Relaxed structures: La3Se4

In La3Se4, one Se atom in 16 was replaced by Br or I. All runs used one cell of 28 atoms, in which the atoms and the lattice relaxed.

Br substituting for Se in La3Se4 (I-43d), 1 in 16, relaxed in r2SCAN:
{"group": "R3", "cell": {"a": 12.869, "c": 15.903}, "sites": [["Br", "3a", 0, 0, 0.6894], ["La", "9b", 0.1557, 0.4478, 0.2006], ["La", "9b", 0.1599, 0.7113, 0.4636], ["La", "9b", 0.1614, 0.7061, 0.9568], ["La", "9b", 0.1651, 0.4562, 0.7076], ["Se", "3a", 0, 0, 0.1792], ["Se", "3a", 0, 0, 0.4301], ["Se", "3a", 0, 0, 0.9285], ["Se", "9b", 0.0472, 0.4473, 0.0225], ["Se", "9b", 0.0513, 0.4524, 0.524], ["Se", "9b", 0.0521, 0.6024, 0.773], ["Se", "9b", 0.0594, 0.6036, 0.2762]]}

Br substituting for Se in La3Se4 (I-43d), 1 in 16, relaxed in PBEsol:
{"group": "R3", "cell": {"a": 12.657, "c": 15.574}, "sites": [["Br", "3a", 0, 0, 0.6822], ["La", "9b", 0.1588, 0.4502, 0.2026], ["La", "9b", 0.1619, 0.7108, 0.4634], ["La", "9b", 0.1642, 0.7073, 0.9576], ["La", "9b", 0.1663, 0.4577, 0.7078], ["Se", "3a", 0, 0, 0.1748], ["Se", "3a", 0, 0, 0.4262], ["Se", "3a", 0, 0, 0.9234], ["Se", "9b", 0.0491, 0.4469, 0.0238], ["Se", "9b", 0.0523, 0.4506, 0.5248], ["Se", "9b", 0.0531, 0.6042, 0.7743], ["Se", "9b", 0.0588, 0.6054, 0.2768]]}

Br substituting for Se in La3Se4 (I-43d), 1 in 16, relaxed in HSE06:
{"group": "R3", "cell": {"a": 12.798, "c": 15.88}, "sites": [["Br", "3a", 0, 0, 0.6938], ["La", "9b", 0.1537, 0.447, 0.1985], ["La", "9b", 0.1586, 0.7048, 0.9561], ["La", "9b", 0.1603, 0.7127, 0.4643], ["La", "9b", 0.165, 0.4557, 0.7081], ["Se", "3a", 0, 0, 0.1798], ["Se", "3a", 0, 0, 0.4283], ["Se", "3a", 0, 0, 0.93], ["Se", "9b", 0.0458, 0.4452, 0.0215], ["Se", "9b", 0.0519, 0.4529, 0.5241], ["Se", "9b", 0.0526, 0.6036, 0.7732], ["Se", "9b", 0.0613, 0.605, 0.2768]]}

I substituting for Se in La3Se4 (I-43d), 1 in 16, relaxed in r2SCAN:
{"group": "R3", "cell": {"a": 12.922, "c": 15.944}, "sites": [["I", "3a", 0, 0, 0.6802], ["La", "9b", 0.1536, 0.4472, 0.2003], ["La", "9b", 0.1553, 0.7106, 0.4641], ["La", "9b", 0.1634, 0.7073, 0.9578], ["La", "9b", 0.1662, 0.4571, 0.7077], ["Se", "3a", 0, 0, 0.1794], ["Se", "3a", 0, 0, 0.4301], ["Se", "3a", 0, 0, 0.9283], ["Se", "9b", 0.0475, 0.4481, 0.0226], ["Se", "9b", 0.0508, 0.4523, 0.524], ["Se", "9b", 0.0523, 0.6004, 0.774], ["Se", "9b", 0.054, 0.6025, 0.2769]]}

I substituting for Se in La3Se4 (I-43d), 1 in 16, relaxed in PBEsol:
{"group": "R3", "cell": {"a": 12.696, "c": 15.635}, "sites": [["I", "3a", 0, 0, 0.6763], ["La", "9b", 0.1575, 0.4491, 0.2017], ["La", "9b", 0.1586, 0.7112, 0.4647], ["La", "9b", 0.1657, 0.708, 0.9581], ["La", "9b", 0.1671, 0.4581, 0.7078], ["Se", "3a", 0, 0, 0.1748], ["Se", "3a", 0, 0, 0.4259], ["Se", "3a", 0, 0, 0.9234], ["Se", "9b", 0.0492, 0.4472, 0.0237], ["Se", "9b", 0.0519, 0.4507, 0.5248], ["Se", "9b", 0.0535, 0.603, 0.7747], ["Se", "9b", 0.0556, 0.6052, 0.2778]]}

I substituting for Se in La3Se4 (I-43d), 1 in 16, relaxed in HSE06:
{"group": "R3", "cell": {"a": 12.86, "c": 15.878}, "sites": [["I", "3a", 0, 0, 0.6812], ["La", "9b", 0.1509, 0.4464, 0.199], ["La", "9b", 0.1551, 0.7113, 0.464], ["La", "9b", 0.1605, 0.7062, 0.9573], ["La", "9b", 0.1664, 0.4571, 0.7083], ["Se", "3a", 0, 0, 0.1803], ["Se", "3a", 0, 0, 0.4298], ["Se", "3a", 0, 0, 0.9289], ["Se", "9b", 0.0465, 0.4463, 0.0218], ["Se", "9b", 0.0518, 0.4528, 0.524], ["Se", "9b", 0.0529, 0.6012, 0.7745], ["Se", "9b", 0.0547, 0.6035, 0.2777]]}
